Relaxed structures: Si5C4Ge

Biaxial strain was applied to Si5C4Ge in the (001) plane. Positive strain is tensile. Indices refer to the conventional cell of the ordered crystal (Cm). The atoms and the rest of the lattice relaxed, so that the only stress is the imposed one.

Si5C4Ge (Cm), +0.8% biaxial strain in the (001) plane, relaxed in PBEsol (GPAW):
{"group": "Cm", "cell": {"a": 10.878, "b": 3.182, "c": 8.023, "beta": 119.54}, "sites": [["C", "2a", 0.0099, 0, 0.0071], ["C", "2a", 0.0921, 0.5, 0.3736], ["C", "2a", 0.3091, 0.5, 0.2248], ["C", "2a", 0.3886, 0, 0.5902], ["Ge", "2a", 0.1933, 0, 0.7927], ["Si", "2a", 0.1072, 0.5, 0.1445], ["Si", "2a", 0.1913, 0, 0.5046], ["Si", "2a", 0.3359, 0.5, 0.0088], ["Si", "2a", 0.406, 0, 0.3608], ["Si", "2a", 0.4667, 0.5, 0.7429]]}

Si5C4Ge (Cm), +1.6% biaxial strain in the (001) plane, relaxed in PBEsol (GPAW):
{"group": "Cm", "cell": {"a": 10.964, "b": 3.207, "c": 8.023, "beta": 120.01}, "sites": [["C", "2a", 0.1117, 0.5, 0.4097], ["C", "2a", 0.1907, 0, 0.7754], ["C", "2a", 0.4078, 0, 0.6261], ["C", "2a", 0.4903, 0.5, 0.9927], ["Ge", "2a", 0.3068, 0.5, 0.2069], ["Si", "2a", 0.0329, 0, 0.2573], ["Si", "2a", 0.0942, 0.5, 0.6394], ["Si", "2a", 0.1642, 0, 0.992], ["Si", "2a", 0.3086, 0.5, 0.4952], ["Si", "2a", 0.3929, 0, 0.8555]]}

Si5C4Ge (Cm), +2.4% biaxial strain in the (001) plane, relaxed in PBEsol (GPAW):
{"group": "Cm", "cell": {"a": 11.05, "b": 3.233, "c": 8.025, "beta": 120.5}, "sites": [["C", "2a", 0.112, 0.5, 0.4095], ["C", "2a", 0.1904, 0, 0.7755], ["C", "2a", 0.4077, 0, 0.6259], ["C", "2a", 0.4905, 0.5, 0.9925], ["Ge", "2a", 0.307, 0.5, 0.2066], ["Si", "2a", 0.0326, 0, 0.2574], ["Si", "2a", 0.0943, 0.5, 0.6395], ["Si", "2a", 0.1642, 0, 0.9927], ["Si", "2a", 0.3085, 0.5, 0.4949], ["Si", "2a", 0.3929, 0, 0.8554]]}

Si5C4Ge (Cm), +2.4% biaxial strain in the (001) plane, other dimensions held, relaxed in PBEsol (GPAW):
{"group": "Cm", "cell": {"a": 11.05, "b": 3.233, "c": 8.07, "beta": 119.66}, "sites": [["C", "2a", 0.1118, 0.5, 0.4097], ["C", "2a", 0.1907, 0, 0.7758], ["C", "2a", 0.4072, 0, 0.6254], ["C", "2a", 0.4907, 0.5, 0.9926], ["Ge", "2a", 0.3064, 0.5, 0.2061], ["Si", "2a", 0.0324, 0, 0.2573], ["Si", "2a", 0.0945, 0.5, 0.64], ["Si", "2a", 0.1648, 0, 0.9932], ["Si", "2a", 0.3083, 0.5, 0.4945], ["Si", "2a", 0.3932, 0, 0.8553]]}
